Relaxed structures: Ga3Al2As5

A uniaxial stress strained Ga3Al2As5 along [100]. Positive strain is tensile. Indices refer to the conventional cell of the ordered crystal (I-4m2). On the cubic axes of the simpler crystal in which Al and Ga aren't told apart, [100] is of the type <110>. The atoms and the rest of the lattice relaxed, so that the only stress is the imposed one.

Ga3Al2As5 (I-4m2), relaxed in TPSS (VASP):
{"group": "I-4m2", "cell": {"a": 4.042, "c": 28.495}, "sites": [["Al", "4e", 0, 0, 0.2], ["As", "2d", 0, 0.5, 0.75], ["As", "4f", 0, 0.5, 0.1503], ["As", "4f", 0, 0.5, 0.55], ["Ga", "2a", 0, 0, 0], ["Ga", "4e", 0, 0, 0.4]]}

Ga3Al2As5 (I-4m2), -1.5% uniaxial strain along [100], relaxed in r2SCAN (VASP):
{"group": "Imm2", "cell": {"a": 3.954, "b": 4.015, "c": 28.488}, "sites": [["Al", "2b", 0, 0.5, 0.2001], ["Al", "2b", 0, 0.5, 0.8003], ["As", "2a", 0, 0, 0.0497], ["As", "2a", 0, 0, 0.2497], ["As", "2a", 0, 0, 0.4499], ["As", "2a", 0, 0, 0.6497], ["As", "2a", 0, 0, 0.8498], ["Ga", "2b", 0, 0.5, 0.0003], ["Ga", "2b", 0, 0.5, 0.4004], ["Ga", "2b", 0, 0.5, 0.6]]}

Ga3Al2As5 (I-4m2), -1.5% uniaxial strain along [100], relaxed in PBEsol (VASP):
{"group": "Imm2", "cell": {"a": 3.954, "b": 4.016, "c": 28.475}, "sites": [["Al", "2a", 0, 0, 0.2], ["Al", "2a", 0, 0, 0.8004], ["As", "2b", 0, 0.5, 0.0496], ["As", "2b", 0, 0.5, 0.2497], ["As", "2b", 0, 0.5, 0.45], ["As", "2b", 0, 0.5, 0.6495], ["As", "2b", 0, 0.5, 0.8501], ["Ga", "2a", 0, 0, 0.0002], ["Ga", "2a", 0, 0, 0.4005], ["Ga", "2a", 0, 0, 0.5999]]}

Ga3Al2As5 (I-4m2), -1.5% uniaxial strain along [100], relaxed in TPSS (VASP):
{"group": "Imm2", "cell": {"a": 3.981, "b": 4.043, "c": 28.681}, "sites": [["Al", "2b", 0, 0.5, 0.2002], ["Al", "2b", 0, 0.5, 0.8002], ["As", "2a", 0, 0, 0.0498], ["As", "2a", 0, 0, 0.2498], ["As", "2a", 0, 0, 0.4498], ["As", "2a", 0, 0, 0.65], ["As", "2a", 0, 0, 0.8496], ["Ga", "2b", 0, 0.5, 0.0002], ["Ga", "2b", 0, 0.5, 0.4002], ["Ga", "2b", 0, 0.5, 0.6002]]}

Ga3Al2As5 (I-4m2), +1.5% uniaxial strain along [100], relaxed in r2SCAN (VASP):
{"group": "Imm2", "cell": {"a": 4.013, "b": 4.074, "c": 28.11}, "sites": [["Al", "2b", 0, 0.5, 0.2001], ["Al", "2b", 0, 0.5, 0.8002], ["As", "2a", 0, 0, 0.0498], ["As", "2a", 0, 0, 0.2498], ["As", "2a", 0, 0, 0.4499], ["As", "2a", 0, 0, 0.6499], ["As", "2a", 0, 0, 0.8497], ["Ga", "2b", 0, 0.5, 0.0002], ["Ga", "2b", 0, 0.5, 0.4003], ["Ga", "2b", 0, 0.5, 0.6001]]}

Ga3Al2As5 (I-4m2), +1.5% uniaxial strain along [100], relaxed in PBEsol (VASP):
{"group": "Imm2", "cell": {"a": 4.013, "b": 4.074, "c": 28.078}, "sites": [["Al", "2b", 0, 0.5, 0.2], ["Al", "2b", 0, 0.5, 0.8004], ["As", "2a", 0, 0, 0.0497], ["As", "2a", 0, 0, 0.2497], ["As", "2a", 0, 0, 0.4499], ["As", "2a", 0, 0, 0.6496], ["As", "2a", 0, 0, 0.85], ["Ga", "2b", 0, 0.5, 0.0002], ["Ga", "2b", 0, 0.5, 0.4005], ["Ga", "2b", 0, 0.5, 0.6]]}

Ga3Al2As5 (I-4m2), +1.5% uniaxial strain along [100], relaxed in TPSS (VASP):
{"group": "Imm2", "cell": {"a": 4.041, "b": 4.102, "c": 28.302}, "sites": [["Al", "2a", 0, 0, 0.2003], ["Al", "2a", 0, 0, 0.8001], ["As", "2b", 0, 0.5, 0.0498], ["As", "2b", 0, 0.5, 0.2498], ["As", "2b", 0, 0.5, 0.4498], ["As", "2b", 0, 0.5, 0.6501], ["As", "2b", 0, 0.5, 0.8495], ["Ga", "2a", 0, 0, 0.0002], ["Ga", "2a", 0, 0, 0.4001], ["Ga", "2a", 0, 0, 0.6003]]}

Ga3Al2As5 (I-4m2), +3% uniaxial strain along [100], relaxed in r2SCAN (VASP):
{"group": "Imm2", "cell": {"a": 4.013, "b": 4.135, "c": 27.917}, "sites": [["Al", "2b", 0, 0.5, 0.2004], ["Al", "2b", 0, 0.5, 0.8004], ["As", "2a", 0, 0, 0.0496], ["As", "2a", 0, 0, 0.2496], ["As", "2a", 0, 0, 0.4497], ["As", "2a", 0, 0, 0.6498], ["As", "2a", 0, 0, 0.8494], ["Ga", "2b", 0, 0.5, 0.0004], ["Ga", "2b", 0, 0.5, 0.4004], ["Ga", "2b", 0, 0.5, 0.6003]]}

Ga3Al2As5 (I-4m2), +3% uniaxial strain along [100], relaxed in PBEsol (VASP):
{"group": "Imm2", "cell": {"a": 4.013, "b": 4.135, "c": 27.871}, "sites": [["Al", "2b", 0, 0.5, 0.2003], ["Al", "2b", 0, 0.5, 0.8005], ["As", "2a", 0, 0, 0.0495], ["As", "2a", 0, 0, 0.2495], ["As", "2a", 0, 0, 0.4497], ["As", "2a", 0, 0, 0.6494], ["As", "2a", 0, 0, 0.8497], ["Ga", "2b", 0, 0.5, 0.0005], ["Ga", "2b", 0, 0.5, 0.4006], ["Ga", "2b", 0, 0.5, 0.6002]]}

Ga3Al2As5 (I-4m2), +3% uniaxial strain along [100], relaxed in TPSS (VASP):
{"group": "Imm2", "cell": {"a": 4.041, "b": 4.163, "c": 28.102}, "sites": [["Al", "2a", 0, 0, 0.2005], ["Al", "2a", 0, 0, 0.8003], ["As", "2b", 0, 0.5, 0.0497], ["As", "2b", 0, 0.5, 0.2496], ["As", "2b", 0, 0.5, 0.4496], ["As", "2b", 0, 0.5, 0.65], ["As", "2b", 0, 0.5, 0.8492], ["Ga", "2a", 0, 0, 0.0004], ["Ga", "2a", 0, 0, 0.4002], ["Ga", "2a", 0, 0, 0.6005]]}

Ga3Al2As5 (I-4m2), +3% uniaxial strain along [100], other dimensions held, relaxed in r2SCAN (VASP):
{"group": "Imm2", "cell": {"a": 4.014, "b": 4.135, "c": 28.301}, "sites": [["Al", "2a", 0, 0, 0.2003], ["Al", "2a", 0, 0, 0.8004], ["As", "2b", 0, 0.5, 0.0496], ["As", "2b", 0, 0.5, 0.2496], ["As", "2b", 0, 0.5, 0.4497], ["As", "2b", 0, 0.5, 0.6497], ["As", "2b", 0, 0.5, 0.8495], ["Ga", "2a", 0, 0, 0.0005], ["Ga", "2a", 0, 0, 0.4005], ["Ga", "2a", 0, 0, 0.6003]]}

Ga3Al2As5 (I-4m2), +3% uniaxial strain along [100], other dimensions held, relaxed in PBEsol (VASP):
{"group": "Imm2", "cell": {"a": 4.014, "b": 4.135, "c": 28.279}, "sites": [["Al", "2a", 0, 0, 0.2002], ["Al", "2a", 0, 0, 0.8005], ["As", "2b", 0, 0.5, 0.0495], ["As", "2b", 0, 0.5, 0.2495], ["As", "2b", 0, 0.5, 0.4498], ["As", "2b", 0, 0.5, 0.6495], ["As", "2b", 0, 0.5, 0.8497], ["Ga", "2a", 0, 0, 0.0004], ["Ga", "2a", 0, 0, 0.4006], ["Ga", "2a", 0, 0, 0.6002]]}

Ga3Al2As5 (I-4m2), +3% uniaxial strain along [100], other dimensions held, relaxed in TPSS (VASP):
{"group": "Imm2", "cell": {"a": 4.042, "b": 4.163, "c": 28.495}, "sites": [["Al", "2b", 0, 0.5, 0.2005], ["Al", "2b", 0, 0.5, 0.8003], ["As", "2a", 0, 0, 0.0497], ["As", "2a", 0, 0, 0.2496], ["As", "2a", 0, 0, 0.4496], ["As", "2a", 0, 0, 0.6501], ["As", "2a", 0, 0, 0.8492], ["Ga", "2b", 0, 0.5, 0.0003], ["Ga", "2b", 0, 0.5, 0.4002], ["Ga", "2b", 0, 0.5, 0.6005]]}
